Relaxed structures: MgCd2ZnO4

In MgCd2ZnO4, every O atom was replaced by Se or Te. Each began in the structure of MgCd2ZnO4, and the atoms and the lattice relaxed within its symmetry.

MgCd2ZnO4 (Amm2), relaxed in r2SCAN (our DFT code):
{"group": "Amm2", "cell": {"a": 3.365, "b": 6.718, "c": 9.821}, "sites": [["Cd", "4d", 0, 0.2497, 0.7501], ["Mg", "2b", 0.5, 0, 0.502], ["O", "2a", 0, 0, 0.1066], ["O", "2a", 0, 0, 0.608], ["O", "4e", 0.5, 0.248, 0.3925], ["Zn", "2b", 0.5, 0, 0.9981]]}

MgCd2ZnO4 (Amm2), relaxed in LDA (VASP):
{"group": "Amm2", "cell": {"a": 3.332, "b": 6.646, "c": 9.703}, "sites": [["Cd", "4d", 0, 0.25, 0.7502], ["Mg", "2b", 0.5, 0, 0.5021], ["O", "2a", 0, 0, 0.1059], ["O", "2a", 0, 0, 0.608], ["O", "4e", 0.5, 0.2486, 0.3928], ["Zn", "2b", 0.5, 0, 0.9981]]}

MgCd2ZnO4 (Amm2), relaxed in SG4 (VASP):
{"group": "Amm2", "cell": {"a": 3.375, "b": 6.733, "c": 9.814}, "sites": [["Cd", "4d", 0, 0.2495, 0.7502], ["Mg", "2b", 0.5, 0, 0.5022], ["O", "2a", 0, 0, 0.1063], ["O", "2a", 0, 0, 0.6076], ["O", "4e", 0.5, 0.2477, 0.3928], ["Zn", "2b", 0.5, 0, 0.9979]]}

MgCd2ZnSe4 (Amm2), relaxed in r2SCAN (our DFT code):
{"group": "Amm2", "cell": {"a": 4.214, "b": 8.441, "c": 11.954}, "sites": [["Cd", "4d", 0, 0.2492, 0.2499], ["Mg", "2b", 0.5, 0, 0.5002], ["Se", "2a", 0, 0, 0.1133], ["Se", "2a", 0, 0, 0.6194], ["Se", "4e", 0.5, 0.2434, 0.8839], ["Zn", "2b", 0.5, 0, 0.9994]]}

MgCd2ZnSe4 (Amm2), relaxed in SG4 (VASP):
{"group": "Amm2", "cell": {"a": 4.194, "b": 8.41, "c": 11.868}, "sites": [["Cd", "4d", 0, 0.2488, 0.2499], ["Mg", "2b", 0.5, 0, 0.4997], ["Se", "2a", 0, 0, 0.1133], ["Se", "2a", 0, 0, 0.6199], ["Se", "4e", 0.5, 0.2426, 0.8837], ["Zn", "2b", 0.5, 0, 0.9998]]}

MgCd2ZnTe4 (Amm2), relaxed in r2SCAN (our DFT code):
{"group": "Amm2", "cell": {"a": 4.537, "b": 9.098, "c": 12.843}, "sites": [["Cd", "4d", 0, 0.2489, 0.2499], ["Mg", "2b", 0.5, 0, 0.4994], ["Te", "2a", 0, 0, 0.1152], ["Te", "2a", 0, 0, 0.6219], ["Te", "4e", 0.5, 0.242, 0.8818], ["Zn", "2b", 0.5, 0, 0.9999]]}

MgCd2ZnTe4 (Amm2), relaxed in LDA (VASP):
{"group": "Amm2", "cell": {"a": 4.456, "b": 8.953, "c": 12.579}, "sites": [["Cd", "4d", 0, 0.2489, 0.2498], ["Mg", "2b", 0.5, 0, 0.4984], ["Te", "2a", 0, 0, 0.1158], ["Te", "2a", 0, 0, 0.6226], ["Te", "4e", 0.5, 0.2404, 0.8814], ["Zn", "2b", 0.5, 0, 0.0007]]}

MgCd2ZnTe4 (Amm2), relaxed in SG4 (VASP):
{"group": "Amm2", "cell": {"a": 4.501, "b": 9.038, "c": 12.719}, "sites": [["Cd", "4d", 0, 0.2484, 0.2499], ["Mg", "2b", 0.5, 0, 0.4988], ["Te", "2a", 0, 0, 0.1153], ["Te", "2a", 0, 0, 0.6226], ["Te", "4e", 0.5, 0.241, 0.8816], ["Zn", "2b", 0.5, 0, 0.0004]]}
